Cd5MgS4TeSe (Pm)

This crystal was modelled from Cd5ZnS4Se2 (Pmm2; itself made from CdS by substitution) by replacing Zn by Mg, then replacing 50% of the Se by Te in an ordered pattern.

Method
Structure relaxed by r2SCAN in our DFT code. Also run on that structure: the hybrid HSE06 (VASP).

Computing times, on virtual CPUs of a shared AMD EPYC server
Method | k-points | One run
r2SCAN (our DFT code) | 6×2×4 | 2.1 min on 1 CPU
r2SCAN+D3(BJ)-ATM (our DFT code) | 6×2×4 | 69 s on 1 CPU
TASK (GPAW) | 6×2×4 | not given
LC-ωPBE (VASP) | 3×1×2 | not given
HSE06 (VASP) | 3×1×2 | not given
One run is the wall time to compute the 12-atom cell from scratch, at fixed geometry with those k-points, plus any analysis of its bands, orbitals and charges, which differs between methods.

Spin-orbit coupling is left out of the properties listed below, though the crystal holds Te. The formation energy's elemental references include the S8 molecule.

Structure
data_Cd5MgS4TeSe
_symmetry_space_group_name_H-M 'Pm'
_symmetry_Int_Tables_number 6
_cell_length_a 5.967
_cell_length_b 4.25
_cell_length_c 12.77
_cell_angle_alpha 90
_cell_angle_beta 90.16
_cell_angle_gamma 90
loop_
_atom_site_label
_atom_site_fract_x
_atom_site_fract_y
_atom_site_fract_z
S1 0.7504 0.5 0.1564
S2 0.2495 0 0.9947
S3 0.745 0.5 0.8359
S4 0.7664 0.5 0.5073
Mg1 0.9776 0 0.5125
Te1 0.2464 0 0.3359
Se1 0.2443 0 0.6693
Cd1 0.9855 0 0.8379
Cd2 0.5079 0.5 0.6679
Cd3 0.5481 0.5 0.3328
Cd4 0.9905 0 0.1521
Cd5 0.4883 0.5 0.9973

Stability
At 0 K, r2SCAN finds no imaginary vibration at the zone centre.

Properties
Method | Band gap (eV) | Formation energy (eV/atom) | Volume per atom (Å³)
r2SCAN | 1.03 | −0.873 | 26.99
HSE06 | 1.49 | n/a | n/a

In r2SCAN the gap is direct; the valence edge is mainly Te p; the conduction edge is mainly Cd s. LC-ωPBE typically makes a semiconductor's gap 4.5 eV too wide. The hybrid LC-ωPBE in the program VASP disagrees on the band gap, giving 6.28 eV. Rev-vdW-DF2 in the program Quantum ESPRESSO disagrees on the band gap, giving 0.45 eV. Local-orbital PBEsol in the program CP2K has no result, as its relaxation didn't settle in 14 steps.